Relaxed structures: Sc2V2GeSi

In Sc2V2GeSi, one Ge atom in 4 was replaced by Ga, As or Sb. All runs used one cell of 24 atoms, in which the atoms and the lattice relaxed.

Sc2V2GeSi (P4mm), spin-polarized, relaxed in r2SCAN+D3(BJ)-ATM:
{"group": "P4mm", "cell": {"a": 3.723, "c": 7.181}, "sites": [["Ge", "1a", 0, 0, 0.594], ["Sc", "1a", 0, 0, 0.9986], ["Sc", "1b", 0.5, 0.5, 0.7], ["Si", "1b", 0.5, 0.5, 0.1041], ["V", "2c", 0, 0.5, 0.3434]]}

Sc2V2GeSi (P4mm), spin-polarized, relaxed in HSE12s:
{"group": "P4mm", "cell": {"a": 3.732, "c": 7.177}, "sites": [["Ge", "1a", 0, 0, 0.593], ["Sc", "1a", 0, 0, 0.0009], ["Sc", "1b", 0.5, 0.5, 0.6971], ["Si", "1b", 0.5, 0.5, 0.1055], ["V", "2c", 0, 0.5, 0.3435]]}

Ga substituting for Ge in Sc2V2GeSi (P4mm), 1 in 4, spin-polarized, relaxed in r2SCAN:
{"group": "I4mm", "cell": {"a": 7.476, "c": 14.453}, "sites": [["Ga", "2a", 0, 0, 0.7014], ["Ge", "2a", 0, 0, 0.2032], ["Ge", "4b", 0, 0.5, 0.2034], ["Sc", "2a", 0, 0, 0.4993], ["Sc", "2a", 0, 0, 0.9998], ["Sc", "4b", 0, 0.5, 0.4998], ["Sc", "8c", 0.2497, 0.2497, 0.1507], ["Si", "8c", 0.25, 0.25, 0.448], ["V", "8d", 0, 0.2497, 0.8287], ["V", "8d", 0, 0.2501, 0.3284]]}

Ga substituting for Ge in Sc2V2GeSi (P4mm), 1 in 4, spin-polarized, relaxed in PBEsol:
{"group": "I4mm", "cell": {"a": 7.421, "c": 14.288}, "sites": [["Ga", "2a", 0, 0, 0.7002], ["Ge", "2a", 0, 0, 0.2018], ["Ge", "4b", 0, 0.5, 0.2023], ["Sc", "2a", 0, 0, 0.4991], ["Sc", "2a", 0, 0, 0.9996], ["Sc", "4b", 0, 0.5, 0.4995], ["Sc", "8c", 0.2494, 0.2494, 0.1505], ["Si", "8c", 0.2499, 0.2499, 0.4493], ["V", "8d", 0, 0.2499, 0.8289], ["V", "8d", 0, 0.2499, 0.3285]]}

Ga substituting for Ge in Sc2V2GeSi (P4mm), 1 in 4, spin-polarized, relaxed in r2SCAN+D3(BJ)-ATM:
{"group": "I4mm", "cell": {"a": 7.442, "c": 14.4}, "sites": [["Ga", "2a", 0, 0, 0.701], ["Ge", "2a", 0, 0, 0.2029], ["Ge", "4b", 0, 0.5, 0.2031], ["Sc", "2a", 0, 0, 0.0002], ["Sc", "2a", 0, 0, 0.4997], ["Sc", "4b", 0, 0.5, 0.0002], ["Sc", "8c", 0.2497, 0.2497, 0.1503], ["Si", "8c", 0.25, 0.25, 0.4483], ["V", "8d", 0, 0.2496, 0.8287], ["V", "8d", 0, 0.2501, 0.3284]]}

As substituting for Ge in Sc2V2GeSi (P4mm), 1 in 4, spin-polarized, relaxed in r2SCAN:
{"group": "I4mm", "cell": {"a": 7.467, "c": 14.409}, "sites": [["As", "2a", 0, 0, 0.7039], ["Ge", "2a", 0, 0, 0.2036], ["Ge", "4b", 0, 0.5, 0.203], ["Sc", "2a", 0, 0, 0.0011], ["Sc", "2a", 0, 0, 0.5007], ["Sc", "4b", 0, 0.5, 0.0011], ["Sc", "8c", 0.2495, 0.2495, 0.1498], ["Si", "8c", 0.2498, 0.2498, 0.9475], ["V", "8d", 0, 0.2502, 0.8282], ["V", "8d", 0, 0.2503, 0.3283]]}

As substituting for Ge in Sc2V2GeSi (P4mm), 1 in 4, spin-polarized, relaxed in PBEsol:
{"group": "I4mm", "cell": {"a": 7.409, "c": 14.241}, "sites": [["As", "2a", 0, 0, 0.7019], ["Ge", "2a", 0, 0, 0.2025], ["Ge", "4b", 0, 0.5, 0.2018], ["Sc", "2a", 0, 0, 0.001], ["Sc", "2a", 0, 0, 0.5006], ["Sc", "4b", 0, 0.5, 0.0009], ["Sc", "8c", 0.2499, 0.2499, 0.6499], ["Si", "8c", 0.2496, 0.2496, 0.9491], ["V", "8d", 0, 0.2492, 0.828], ["V", "8d", 0, 0.2505, 0.3284]]}

As substituting for Ge in Sc2V2GeSi (P4mm), 1 in 4, spin-polarized, relaxed in r2SCAN+D3(BJ)-ATM:
{"group": "I4mm", "cell": {"a": 7.435, "c": 14.349}, "sites": [["As", "2a", 0, 0, 0.7036], ["Ge", "2a", 0, 0, 0.2033], ["Ge", "4b", 0, 0.5, 0.2027], ["Sc", "2a", 0, 0, 0.0014], ["Sc", "2a", 0, 0, 0.5011], ["Sc", "4b", 0, 0.5, 0.0014], ["Sc", "8c", 0.2496, 0.2496, 0.1495], ["Si", "8c", 0.2498, 0.2498, 0.9478], ["V", "8d", 0, 0.2502, 0.8282], ["V", "8d", 0, 0.2503, 0.3283]]}

As substituting for Ge in Sc2V2GeSi (P4mm), 1 in 4, spin-polarized, relaxed in HSE06:
{"group": "I4mm", "cell": {"a": 7.442, "c": 14.385}, "sites": [["As", "2a", 0, 0, 0.7048], ["Ge", "2a", 0, 0, 0.2041], ["Ge", "4b", 0, 0.5, 0.2035], ["Sc", "2a", 0, 0, 0.0008], ["Sc", "2a", 0, 0, 0.5011], ["Sc", "4b", 0, 0.5, 0.0011], ["Sc", "8c", 0.2497, 0.2497, 0.1499], ["Si", "8c", 0.2499, 0.2499, 0.4469], ["V", "8d", 0, 0.2502, 0.3282], ["V", "8d", 0, 0.2506, 0.8282]]}

Sb substituting for Ge in Sc2V2GeSi (P4mm), 1 in 4, spin-polarized, relaxed in r2SCAN:
{"group": "I4mm", "cell": {"a": 7.525, "c": 14.504}, "sites": [["Ge", "2a", 0, 0, 0.2067], ["Ge", "4b", 0, 0.5, 0.2035], ["Sb", "2a", 0, 0, 0.6992], ["Sc", "2a", 0, 0, 0.4962], ["Sc", "2a", 0, 0, 0.9994], ["Sc", "4b", 0, 0.5, 0.0011], ["Sc", "8c", 0.2416, 0.2416, 0.1486], ["Si", "8c", 0.25, 0.25, 0.4477], ["V", "8d", 0, 0.251, 0.3289], ["V", "8d", 0, 0.2564, 0.8303]]}

Sb substituting for Ge in Sc2V2GeSi (P4mm), 1 in 4, spin-polarized, relaxed in PBEsol:
{"group": "I4mm", "cell": {"a": 7.465, "c": 14.331}, "sites": [["Ge", "2a", 0, 0, 0.2056], ["Ge", "4b", 0, 0.5, 0.202], ["Sb", "2a", 0, 0, 0.6976], ["Sc", "2a", 0, 0, 0.4952], ["Sc", "2a", 0, 0, 0.9994], ["Sc", "4b", 0, 0.5, 0.0008], ["Sc", "8c", 0.2417, 0.2417, 0.1487], ["Si", "8c", 0.2496, 0.2496, 0.9493], ["V", "8d", 0, 0.2513, 0.3291], ["V", "8d", 0, 0.2564, 0.8302]]}

Sb substituting for Ge in Sc2V2GeSi (P4mm), 1 in 4, spin-polarized, relaxed in r2SCAN+D3(BJ)-ATM:
{"group": "I4mm", "cell": {"a": 7.492, "c": 14.444}, "sites": [["Ge", "2a", 0, 0, 0.2063], ["Ge", "4b", 0, 0.5, 0.2032], ["Sb", "2a", 0, 0, 0.6989], ["Sc", "2a", 0, 0, 0.4964], ["Sc", "2a", 0, 0, 0.9998], ["Sc", "4b", 0, 0.5, 0.0014], ["Sc", "8c", 0.2417, 0.2417, 0.1483], ["Si", "8c", 0.25, 0.25, 0.448], ["V", "8d", 0, 0.2509, 0.3289], ["V", "8d", 0, 0.2562, 0.8303]]}
